Relaxed structures: BaLaTe2

Films of BaLaTe2 with (11-20) faces were cut to different thicknesses. Each has the bulk's composition, and bare surfaces. Indices refer to the conventional cell of the ordered crystal (R-3m). The in-plane lattice was held at the bulk's, and all atoms relaxed.

BaLaTe2 (R-3m), relaxed in PBEsol:
{"group": "R-3m", "cell": {"a": 4.639, "c": 23.456}, "sites": [["Ba", "3a", 0, 0, 0], ["La", "3b", 0, 0, 0.5], ["Te", "6c", 0, 0, 0.2435]]}

BaLaTe2 (R-3m), relaxed in r2SCAN+rVV10:
{"group": "R-3m", "cell": {"a": 4.695, "c": 23.693}, "sites": [["Ba", "3a", 0, 0, 0], ["La", "3b", 0, 0, 0.5], ["Te", "6c", 0, 0, 0.2435]]}

The (11-20) surface of BaLaTe2 (R-3m), 4.6 Å film, relaxed in r2SCAN:
8
Lattice="8.3967 -0.0061 0 -2.6507 7.7386 0 0 0 15.3193" pbc="T T F"
Te 1.562 1.786 6.339
Te 4.184 5.947 6.339
Ba -1.325 3.869 6.601
La 4.198 -0.003 7.092
La 2.873 3.866 8.227
Ba 0 0 8.718
Te 5.509 2.077 8.981
Te 0.237 5.655 8.981

The (11-20) surface of BaLaTe2 (R-3m), 4.6 Å film, relaxed in PBEsol:
8
Lattice="8.2645 0 0 -2.6034 7.6006 0 0 0 15.3193" pbc="T T F"
Te 1.532 1.761 6.354
Te 4.129 5.84 6.354
Ba -1.302 3.8 6.61
La 4.132 0 7.076
La 2.831 3.8 8.243
Ba 0 0 8.709
Te 5.431 2.04 8.965
Te 0.23 5.561 8.965

The (11-20) surface of BaLaTe2 (R-3m), 4.6 Å film, relaxed in r2SCAN+rVV10:
8
Lattice="8.3494 -0.0052 0 -2.635 7.6927 0 0 0 15.3193" pbc="T T F"
Te 1.548 1.772 6.34
Te 4.166 5.916 6.34
Ba -1.317 3.846 6.583
La 4.175 -0.003 7.087
La 2.857 3.844 8.232
Ba 0 0 8.737
Te 5.484 2.07 8.979
Te 0.231 5.618 8.979

The (11-20) surface of BaLaTe2 (R-3m), 7.0 Å film, relaxed in r2SCAN:
12
Lattice="8.3967 -0.0061 0 -2.6507 7.7386 0 0 0 17.6385" pbc="T T F"
Te 1.667 1.937 6.415
Ba -1.325 3.869 6.416
Te 4.079 5.795 6.415
La 4.198 -0.003 6.886
Ba 0 0 8.819
Te 5.606 2.048 8.819
La 2.873 3.866 8.819
Te 0.14 5.685 8.819
La 4.198 -0.003 10.752
Te 1.667 1.937 11.224
Ba -1.325 3.869 11.223
Te 4.079 5.795 11.224

The (11-20) surface of BaLaTe2 (R-3m), 7.0 Å film, relaxed in PBEsol:
12
Lattice="8.2645 0 0 -2.6034 7.6006 0 0 0 17.6385" pbc="T T F"
Te 1.64 1.906 6.443
Te 4.021 5.694 6.443
Ba -1.302 3.8 6.458
La 4.132 0 6.877
Ba 0 0 8.819
Te 5.511 1.999 8.819
La 2.831 3.8 8.819
Te 0.15 5.602 8.819
La 4.132 0 10.762
Te 1.64 1.906 11.196
Ba -1.302 3.8 11.181
Te 4.021 5.694 11.196

The (11-20) surface of BaLaTe2 (R-3m), 7.0 Å film, relaxed in r2SCAN+rVV10:
12
Lattice="8.3494 -0.0052 0 -2.635 7.6927 0 0 0 17.6385" pbc="T T F"
Te 1.653 1.927 6.417
Ba -1.317 3.846 6.413
Te 4.062 5.76 6.417
La 4.175 -0.003 6.88
Ba 0 0 8.819
Te 5.576 2.035 8.819
La 2.857 3.844 8.819
Te 0.139 5.652 8.819
La 4.175 -0.003 10.759
Te 1.653 1.927 11.221
Ba -1.317 3.846 11.226
Te 4.062 5.76 11.221

The (11-20) surface of BaLaTe2 (R-3m), 9.3 Å film, relaxed in r2SCAN:
16
Lattice="8.3967 -0.0061 0 -2.6507 7.7386 0 0 0 19.9578" pbc="T T F"
Te 1.698 1.944 6.337
Te 4.048 5.788 6.337
Ba -1.325 3.869 6.514
La 4.198 -0.003 6.882
Ba 0 0 8.642
La 2.873 3.866 8.752
Te 5.548 1.969 8.872
Te 0.198 5.764 8.872
Te 1.523 1.895 11.086
Te 4.223 5.838 11.086
La 4.198 -0.003 11.206
Ba -1.325 3.869 11.316
La 2.873 3.866 13.076
Ba 0 0 13.444
Te 5.373 1.919 13.621
Te 0.373 5.814 13.621

The (11-20) surface of BaLaTe2 (R-3m), 9.3 Å film, relaxed in PBEsol:
16
Lattice="8.2645 0 0 -2.6034 7.6006 0 0 0 19.9578" pbc="T T F"
Te 1.67 1.922 6.39
Te 3.991 5.679 6.39
Ba -1.302 3.8 6.576
La 4.132 0 6.918
Ba 0 0 8.668
La 2.831 3.8 8.779
Te 5.465 1.935 8.896
Te 0.196 5.665 8.896
Te 1.497 1.865 11.062
Te 4.164 5.736 11.062
La 4.132 0 11.179
Ba -1.302 3.8 11.29
La 2.831 3.8 13.04
Ba 0 0 13.382
Te 5.292 1.879 13.567
Te 0.369 5.722 13.567

The (11-20) surface of BaLaTe2 (R-3m), 9.3 Å film, relaxed in r2SCAN+rVV10:
16
Lattice="8.3494 -0.0052 0 -2.635 7.6927 0 0 0 19.9578" pbc="T T F"
Te 1.684 1.938 6.345
Te 4.03 5.75 6.345
Ba -1.317 3.846 6.516
La 4.175 -0.003 6.883
Ba 0 0 8.648
La 2.857 3.844 8.761
Te 5.52 1.958 8.878
Te 0.194 5.73 8.878
Te 1.512 1.883 11.08
Te 4.203 5.804 11.08
La 4.175 -0.003 11.197
Ba -1.317 3.846 11.31
La 2.857 3.844 13.075
Ba 0 0 13.442
Te 5.348 1.903 13.613
Te 0.367 5.784 13.613

The (11-20) surface of BaLaTe2 (R-3m), 11.6 Å film, relaxed in r2SCAN:
20
Lattice="8.3967 -0.0061 0 -2.6507 7.7386 0 0 0 22.277" pbc="T T F"
Te 1.661 1.924 6.37
Te 4.085 5.808 6.37
Ba -1.325 3.869 6.488
La 4.198 -0.003 6.85
Ba 0 0 8.743
La 2.873 3.866 8.72
Te 5.543 1.959 8.81
Te 0.203 5.773 8.81
La 4.198 -0.003 11.139
Te 1.602 1.998 11.139
Ba -1.325 3.869 11.139
Te 4.144 5.735 11.139
Ba 0 0 13.534
Te 5.543 1.959 13.467
Te 0.203 5.773 13.467
La 2.873 3.866 13.557
La 4.198 -0.003 15.427
Ba -1.325 3.869 15.789
Te 1.661 1.924 15.907
Te 4.085 5.808 15.907

The (11-20) surface of BaLaTe2 (R-3m), 11.6 Å film, relaxed in PBEsol:
20
Lattice="8.2645 0 0 -2.6034 7.6006 0 0 0 22.277" pbc="T T F"
Te 1.634 1.898 6.444
Te 4.027 5.702 6.444
Ba -1.302 3.8 6.574
La 4.132 0 6.893
Ba 0 0 8.788
La 2.831 3.8 8.775
Te 5.455 1.922 8.853
Te 0.206 5.678 8.853
La 4.132 0 11.139
Te 1.573 1.961 11.139
Ba -1.302 3.8 11.139
Te 4.088 5.64 11.139
Te 5.455 1.922 13.424
Te 0.206 5.678 13.424
Ba 0 0 13.489
La 2.831 3.8 13.502
La 4.132 0 15.384
Ba -1.302 3.8 15.703
Te 1.634 1.898 15.833
Te 4.027 5.702 15.833

The (11-20) surface of BaLaTe2 (R-3m), 11.6 Å film, relaxed in r2SCAN+rVV10:
20
Lattice="8.3494 -0.0052 0 -2.635 7.6927 0 0 0 22.277" pbc="T T F"
Te 1.646 1.916 6.386
Te 4.068 5.772 6.386
Ba -1.317 3.846 6.497
La 4.175 -0.003 6.851
La 2.857 3.844 8.736
Ba 0 0 8.757
Te 5.513 1.946 8.821
Te 0.202 5.742 8.821
La 4.175 -0.003 11.139
Te 1.588 1.984 11.139
Ba -1.317 3.846 11.139
Te 4.126 5.703 11.139
Ba 0 0 13.52
Te 5.513 1.946 13.456
La 2.857 3.844 13.541
Te 0.202 5.742 13.456
La 4.175 -0.003 15.426
Ba -1.317 3.846 15.78
Te 1.646 1.916 15.891
Te 4.068 5.772 15.891
